Monoclinic SrCaZn2Te2O10 from first principles

This crystal was modelled from CaZnTeO5 (C2/c) by replacing 50% of the Ca by Sr in an ordered pattern.

Method
We optimised the atoms and lattice with plane-wave HSE06 in our DFT code, keeping the symmetry. We then ran G0W0@HSE06 (VASP) on the result. For comparison we relaxed it with r2SCAN (our DFT code).

Computing times, on virtual CPUs of a shared AMD EPYC server
Method | k-points | One run
HSE06 (our DFT code) | 4×4×3 | 1.7 min on 2 CPUs
r2SCAN (our DFT code) | 5×5×4 | 2.5 min on 1 CPU
mBJ (VASP) | 5×5×4 | not given
M06-SX (VASP) | 3×3×2 | not given
G0W0@HSE06 (VASP) | 2×2×2 | not given
evGW@r2SCAN (VASP) | 2×2×2 | not given
G0W0+BSE (VASP) | 5×5×4 | not given
One run is the wall time to compute the 16-atom cell from scratch, at fixed geometry with those k-points, plus any analysis of its bands, orbitals and charges, which differs between methods. Semilocal runs correct the energies, forces and stresses of HSE06 (our DFT code) for a coarse k-mesh, and a single run's time leaves them out. The time of a method with +BSE in its name includes its semilocal bands and screening, but not the run whose gap it borrows.

The G0W0@HSE06 gap is rough, as its basis and k-mesh aren't fully converged. Spin-orbit coupling is left out of the properties listed below, though the crystal holds Te.

Structure
The crystal is monoclinic (C2). Its primitive cell in POSCAR format:
SrCaZn2Te2O10
1.0
3.4094 -4.6514 0.0338
3.4094 4.6514 0.0338
-3.2183 0 6.7159
O Sr Ca Zn Te
10 1 1 2 2
Direct
0.9394 0.0606 0.75
0.0671 0.9329 0.25
0.9112 0.2932 0.092
0.1126 0.7239 0.9239
0.7068 0.0888 0.408
0.2761 0.8874 0.5761
0.7426 0.654 0.4114
0.2362 0.3381 0.5854
0.346 0.2574 0.0886
0.6619 0.7638 0.9146
0.6693 0.3307 0.75
0.3289 0.6711 0.25
0.3086 0.6914 0.75
0.6924 0.3076 0.25
0.9943 0.9934 0.4966
0.0066 0.0057 0.0034

Stability
At 0 K, HSE06 finds no imaginary vibration at the zone centre, though PBEsol in our DFT code finds it unstable against strain.

Properties
Property | HSE06 | G0W0@HSE06 | r2SCAN
Band gap (eV) | 3.78 | 4.90 | 2.57
Formation energy (eV/atom) | −1.761 | n/a | −1.900
Volume per atom (Å³) | 13.38 | n/a | 13.25
Harmonic-mean electron mass (m_e) | n/a | n/a | 0.367

In HSE06 the gap is direct. evGW@r2SCAN tends to overestimate gaps. The self-consistent evGW@r2SCAN in the program VASP gives a band gap of 5.13 eV. Excitons were added by the Bethe-Salpeter equation (G0W0+BSE, in VASP), on r2SCAN bands moved rigidly to the gap of G0W0@HSE06. The equation's k-mesh and limited bands can put its refractive index 5% off, or 10% near the absorption edge. Too narrow a borrowed gap puts the excitons too low by as much, and an index too high. In G0W0+BSE, the mean refractive index at 589 nm is 1.83.